Hexagonal Sr3InPO3 from first principles

Sr3InPO3 was modelled from Sr3BPO3 (P63/mmc) by replacing B by In.

Our DFT code relaxed the cell in r2SCAN, with our DFT code's soft PAW datasets, plane waves to 500 eV, Gaussian smearing of 0.02 eV. That geometry also served for the hybrid HSE06 (our DFT code). A copy was also relaxed with PBEsol (our DFT code) and the machine-learned potential SevenNet-0.

Computing times, on virtual CPUs of a shared AMD EPYC server
Method | k-points | One run
r2SCAN (our DFT code) | 5×5×2 | 56 s on 1 CPU
PBEsol (our DFT code) | 5×5×2 | 36 s on 1 CPU
r2SCAN+D4 (our DFT code) | 5×5×2 | 27 s on 1 CPU
mTASK (VASP) | 5×5×2 | not given
r2SCANh (our DFT code) | 3×3×1 | 61 s on 1 CPU
HSE06 (our DFT code) | 3×3×1 | 59 s on 1 CPU
SevenNet-0 | n/a | under 1 s on 1 CPU
One run is the wall time to compute the 16-atom cell from scratch, at fixed geometry with those k-points, plus any analysis of its bands, orbitals and charges, which differs between methods.

A machine-learned potential finds that this structure, once disturbed, distorts and gains at least 204 meV per atom. The formation energy's elemental references include orthorhombic P.

Property | Method and value
Band gap (eV) | r2SCAN gives 0.41, HSE06 gives 0.83, PBEsol gives 0.00
Formation energy (eV/atom) | r2SCAN gives −1.826, PBEsol gives −1.650, SevenNet-0 gives −1.676
Volume per atom (Å³) | r2SCAN gives 24.36, PBEsol gives 23.78, SevenNet-0 gives 25.17
Harmonic-mean electron mass (m_e) | r2SCAN gives 0.170
Highest TO phonon at Γ (cm⁻¹) | PBEsol gives 739, SevenNet-0 gives 633

In r2SCAN the valence edge is mainly P p. mTASK in the program VASP disagrees on the band gap, giving 1.57 eV.

At 0 K, PBEsol finds it unstable, with imaginary vibration at the zone centre (down to 203i cm⁻¹).

data_Sr3InPO3
_symmetry_space_group_name_H-M 'P63/mmc'
_symmetry_Int_Tables_number 194
_cell_length_a 6.082
_cell_length_b 6.082
_cell_length_c 12.164
_cell_angle_alpha 90
_cell_angle_beta 90
_cell_angle_gamma 120
loop_
_atom_site_label
_atom_site_fract_x
_atom_site_fract_y
_atom_site_fract_z
In1 0.3333 0.6667 0.25
O1 0.5181 0.0362 0.25
P1 0 0 0
Sr1 0 0 0.25
Sr2 0.6667 0.3333 0.1021